Relaxed structures: Pt3Sn

In Pt3Sn, one Sn atom in 8 was replaced by Li or Mo. All runs used one cell of 32 atoms, in which the atoms and the lattice relaxed.

Pt3Sn (Pm-3m), relaxed in optPBE-vdW (VASP):
{"group": "Pm-3m", "cell": {"a": 4.081}, "sites": [["Pt", "3c", 0, 0.5, 0.5], ["Sn", "1a", 0, 0, 0]]}

Pt3Sn (Pm-3m), relaxed in HSEsol (our DFT code):
{"group": "Pm-3m", "cell": {"a": 3.983}, "sites": [["Pt", "3c", 0, 0.5, 0.5], ["Sn", "1a", 0, 0, 0]]}

Li substituting for Sn in Pt3Sn (Pm-3m), 1 in 8, relaxed in r2SCAN (our DFT code):
{"group": "Pm-3m", "cell": {"a": 8.008}, "sites": [["Li", "1a", 0, 0, 0], ["Pt", "12i", 0, 0.246, 0.246], ["Pt", "12j", 0.2489, 0.2489, 0.5], ["Sn", "1b", 0.5, 0.5, 0.5], ["Sn", "3c", 0, 0.5, 0.5], ["Sn", "3d", 0, 0, 0.5]]}

Li substituting for Sn in Pt3Sn (Pm-3m), 1 in 8, relaxed in PBEsol (our DFT code):
{"group": "Pm-3m", "cell": {"a": 7.97}, "sites": [["Li", "1a", 0, 0, 0], ["Pt", "12i", 0, 0.246, 0.246], ["Pt", "12j", 0.2489, 0.2489, 0.5], ["Sn", "1b", 0.5, 0.5, 0.5], ["Sn", "3c", 0, 0.5, 0.5], ["Sn", "3d", 0, 0, 0.5]]}

Li substituting for Sn in Pt3Sn (Pm-3m), 1 in 8, relaxed in optPBE-vdW (VASP):
{"group": "Pm-3m", "cell": {"a": 8.118}, "sites": [["Li", "1a", 0, 0, 0], ["Pt", "12i", 0, 0.2454, 0.2454], ["Pt", "12j", 0.2487, 0.2487, 0.5], ["Sn", "1b", 0.5, 0.5, 0.5], ["Sn", "3c", 0, 0.5, 0.5], ["Sn", "3d", 0, 0, 0.5]]}

Li substituting for Sn in Pt3Sn (Pm-3m), 1 in 8, relaxed in HSE06 (our DFT code):
{"group": "Pm-3m", "cell": {"a": 7.986}, "sites": [["Li", "1a", 0, 0, 0], ["Pt", "12i", 0, 0.2463, 0.2463], ["Pt", "12j", 0.249, 0.249, 0.5], ["Sn", "1b", 0.5, 0.5, 0.5], ["Sn", "3c", 0, 0.5, 0.5], ["Sn", "3d", 0, 0, 0.5]]}

Li substituting for Sn in Pt3Sn (Pm-3m), 1 in 8, relaxed in HSEsol (our DFT code):
{"group": "Pm-3m", "cell": {"a": 7.924}, "sites": [["Li", "1a", 0, 0, 0], ["Pt", "12i", 0, 0.2463, 0.2463], ["Pt", "12j", 0.249, 0.249, 0.5], ["Sn", "1b", 0.5, 0.5, 0.5], ["Sn", "3c", 0, 0.5, 0.5], ["Sn", "3d", 0, 0, 0.5]]}

Mo substituting for Sn in Pt3Sn (Pm-3m), 1 in 8, spin-polarized, relaxed in r2SCAN (our DFT code):
{"group": "Pm-3m", "cell": {"a": 8.034}, "sites": [["Mo", "1a", 0, 0, 0], ["Pt", "12i", 0, 0.2457, 0.2457], ["Pt", "12j", 0.2493, 0.2493, 0.5], ["Sn", "1b", 0.5, 0.5, 0.5], ["Sn", "3c", 0, 0.5, 0.5], ["Sn", "3d", 0, 0, 0.5]]}

Mo substituting for Sn in Pt3Sn (Pm-3m), 1 in 8, spin-polarized, relaxed in PBEsol (our DFT code):
{"group": "Pm-3m", "cell": {"a": 7.994}, "sites": [["Mo", "1a", 0, 0, 0], ["Pt", "12i", 0, 0.244, 0.244], ["Pt", "12j", 0.2488, 0.2488, 0.5], ["Sn", "1b", 0.5, 0.5, 0.5], ["Sn", "3c", 0, 0.5, 0.5], ["Sn", "3d", 0, 0, 0.5]]}

Mo substituting for Sn in Pt3Sn (Pm-3m), 1 in 8, spin-polarized, relaxed in optPBE-vdW (VASP):
{"group": "Pm-3m", "cell": {"a": 8.142}, "sites": [["Mo", "1a", 0, 0, 0], ["Pt", "12i", 0, 0.2439, 0.2439], ["Pt", "12j", 0.2488, 0.2488, 0.5], ["Sn", "1b", 0.5, 0.5, 0.5], ["Sn", "3c", 0, 0.5, 0.5], ["Sn", "3d", 0, 0, 0.5]]}

Mo substituting for Sn in Pt3Sn (Pm-3m), 1 in 8, spin-polarized, relaxed in HSE06 (our DFT code):
{"group": "Pm-3m", "cell": {"a": 8.012}, "sites": [["Mo", "1a", 0, 0, 0], ["Pt", "12i", 0, 0.2463, 0.2463], ["Pt", "12j", 0.2495, 0.2495, 0.5], ["Sn", "1b", 0.5, 0.5, 0.5], ["Sn", "3c", 0, 0.5, 0.5], ["Sn", "3d", 0, 0, 0.5]]}

Mo substituting for Sn in Pt3Sn (Pm-3m), 1 in 8, spin-polarized, relaxed in HSEsol (our DFT code):
{"group": "Pm-3m", "cell": {"a": 7.95}, "sites": [["Mo", "1a", 0, 0, 0], ["Pt", "12i", 0, 0.2464, 0.2464], ["Pt", "12j", 0.2495, 0.2495, 0.5], ["Sn", "1b", 0.5, 0.5, 0.5], ["Sn", "3c", 0, 0.5, 0.5], ["Sn", "3d", 0, 0, 0.5]]}
